Relaxed structures: PbTi2SiO8

Hydrostatic pressure was applied to PbTi2SiO8. The atoms and the lattice relaxed at each pressure.

PbTi2SiO8 (P3m1), at 1 GPa, relaxed in PBEsol:
{"group": "P3m1", "cell": {"a": 5.862, "c": 9.655}, "sites": [["O", "1a", 0, 0, 0.7409], ["O", "1c", "2/3", "1/3", 0.2372], ["O", "3d", 0.3005, 0.1502, 0.5195], ["O", "3d", 0.3334, 0.1667, 0.9892], ["Pb", "1c", "2/3", "1/3", 0.4452], ["Si", "1a", 0, 0, 0.5725], ["Ti", "1a", 0, 0, 0.9261], ["Ti", "1c", "2/3", "1/3", 0.052]]}

PbTi2SiO8 (P3m1), at 2 GPa, relaxed in PBEsol:
{"group": "P3m1", "cell": {"a": 5.84, "c": 9.631}, "sites": [["O", "1a", 0, 0, 0.7409], ["O", "1c", "2/3", "1/3", 0.2372], ["O", "3d", 0.3009, 0.1504, 0.5197], ["O", "3d", 0.3334, 0.1667, 0.9892], ["Pb", "1c", "2/3", "1/3", 0.4448], ["Si", "1a", 0, 0, 0.5725], ["Ti", "1a", 0, 0, 0.9259], ["Ti", "1c", "2/3", "1/3", 0.0521]]}

PbTi2SiO8 (P3m1), at 3 GPa, relaxed in PBEsol:
{"group": "P3m1", "cell": {"a": 5.818, "c": 9.61}, "sites": [["O", "1a", 0, 0, 0.7408], ["O", "1c", "2/3", "1/3", 0.2371], ["O", "3d", 0.3014, 0.1507, 0.52], ["O", "3d", 0.3333, 0.1667, 0.9892], ["Pb", "1c", "2/3", "1/3", 0.4444], ["Si", "1a", 0, 0, 0.5724], ["Ti", "1a", 0, 0, 0.9256], ["Ti", "1c", "2/3", "1/3", 0.0521]]}

PbTi2SiO8 (P3m1), at 4 GPa, relaxed in PBEsol:
{"group": "P3m1", "cell": {"a": 5.796, "c": 9.593}, "sites": [["O", "1a", 0, 0, 0.7407], ["O", "1c", "2/3", "1/3", 0.237], ["O", "3d", 0.302, 0.151, 0.5204], ["O", "3d", 0.3333, 0.1667, 0.9891], ["Pb", "1c", "2/3", "1/3", 0.4439], ["Si", "1a", 0, 0, 0.5725], ["Ti", "1a", 0, 0, 0.9253], ["Ti", "1c", "2/3", "1/3", 0.0522]]}
